CaInAlCl6 (P312)

CaInAlCl6 was modelled from CaInAlF6 (P312) by replacing F by Cl.

Our DFT code relaxed the cell in r2SCAN, with our DFT code's soft PAW datasets, plane waves to 500 eV, Gaussian smearing of 0.02 eV. A copy was also relaxed with the hybrid HSE06 (VASP) and PBEsol (our DFT code).

Computing times, on virtual CPUs of a shared AMD EPYC server
Method | k-points | One run
r2SCAN (our DFT code) | 6×6×5 | 62 s on 1 CPU
PBEsol (our DFT code) | 6×6×5 | 37 s on 1 CPU
r2SCAN+rVV10 (our DFT code) | 6×6×5 | 81 s on 2 CPUs
HISS (our DFT code) | 3×3×3 | 67 s on 1 CPU
HSE06 (VASP) | 3×3×3 | not given
One run is the wall time to compute the 9-atom cell from scratch, at fixed geometry with those k-points, plus any analysis of its bands, orbitals and charges, which differs between methods. Semilocal runs correct the energies, forces and stresses of HISS (our DFT code) and HSE06 (VASP) for a coarse k-mesh, and a single run's time leaves them out.

The HSE06 k-mesh is coarse, which can put its gap about 0.05 eV off.

The crystal is trigonal (P312). Its primitive cell in POSCAR format:
CaInAlCl6
1.0
6.6908 0 0
-3.3454 5.7944 0
0 0 6.7988
Cl Al Ca In
6 1 1 1
Direct
0.3766 0.0555 0.7982
0.9445 0.3211 0.7982
0.6789 0.6234 0.7982
0.9445 0.6234 0.2018
0.6789 0.0555 0.2018
0.3766 0.3211 0.2018
0.6667 0.3333 0
0 0 0
0.3333 0.6667 0.5

Ca has 6 Cl at 2.73 Å; Al has 6 Cl at 2.34 Å; In has 6 Cl at 3.19 Å.

At 0 K, r2SCAN finds a vibration that is very soft or unstable, though the hybrid HISS in our DFT code finds no imaginary vibration at the zone centre.

Band gap (eV): r2SCAN gives 3.89, HSE06 gives 4.62, PBEsol gives 3.30
Formation energy (eV/atom): r2SCAN gives −1.899, HSE06 gives −1.758, PBEsol gives −1.701
Volume per atom (Å³): r2SCAN gives 29.29, HSE06 gives 30.06, PBEsol gives 28.37
Bulk modulus (GPa): PBEsol gives 20
Harmonic-mean electron mass (m_e): r2SCAN gives 0.860, HSE06 gives 0.860, PBEsol gives 0.811
Mean electronic permittivity: r2SCAN gives 2.99, PBEsol gives 3.25

In r2SCAN the valence edge is mainly Cl p and In s; the conduction edge is mainly In p and Al s.